Crystal record: Sn2SiSe3S (Cc)

Sn2SiSe3S was built from Sn2SiSe4 (Cm) by replacing 25% of the Se by S in an ordered pattern, then rearranging the S and Se atoms into a pattern of space group Cc.

Method
r2SCAN: meta-GGA DFT (VASP), gave the structure
HSE06: hybrid DFT (VASP), relaxed for itself

Computing times, on virtual CPUs of a shared Intel Xeon server
Method | k-points | One run
r2SCAN (VASP) | 4×4×3 | not given
r2SCAN (GPAW) | 4×4×3 | 6 min on 6 CPUs
GLLB-SC (GPAW) | 4×4×3 | 5.1 min on 2 CPUs
TASK (GPAW) | 4×4×3 | 9.3 min on 4 CPUs
HSE06 (VASP) | 3×3×2 | not given
Hartree-Fock (VASP) | 2×2×2 | not given
One run is the wall time to compute the 14-atom cell from scratch, at fixed geometry with those k-points, plus any analysis of its bands, orbitals and charges, which differs between methods. Semilocal runs correct the energies, forces and stresses of HSE06 (VASP) for a coarse k-mesh, and a single run's time leaves them out.

An atom moved by 0.9 Å as the cell relaxed, so its bonds may not be those that it was built with. The formation energy's elemental references include the S8 molecule. The HSE06 k-mesh is coarse, which can put its gap about 0.05 eV off.

Structure
data_Sn2SiSe3S
_symmetry_space_group_name_H-M 'Cc'
_symmetry_Int_Tables_number 9
_cell_length_a 11.518
_cell_length_b 7.682
_cell_length_c 9.605
_cell_angle_alpha 90
_cell_angle_beta 105.37
_cell_angle_gamma 90
loop_
_atom_site_label
_atom_site_fract_x
_atom_site_fract_y
_atom_site_fract_z
Si1 0.0194 0.7163 0.1277
Se1 0.1973 0.2122 0.7971
Se2 0.3432 0.2375 0.1977
S1 0.0113 0.0982 0.465
Se3 0.0392 0.4312 0.0812
Sn1 0.2454 0.5162 0.4922
Sn2 0.2469 0.0685 0.5126

Stability
At 0 K, the machine-learned potential MACE-MPA-0 finds no imaginary vibration in a supercell of 56 atoms.

Properties
Property | Method and value
Band gap (eV) | r2SCAN gives 1.55, HSE06 gives 1.88
Formation energy (eV/atom) | r2SCAN gives −0.461, HSE06 gives −0.446
Volume per atom (Å³) | r2SCAN gives 29.27, HSE06 gives 29.46

In r2SCAN the gap is indirect; the valence edge is mainly Se p and Sn s. Hartree-Fock typically makes a semiconductor's gap 5.9 eV too wide. Hartree-Fock in the program VASP disagrees on the band gap, giving 6.52 eV. PBEsol in the program VASP disagrees on the band gap, giving 0.87 eV.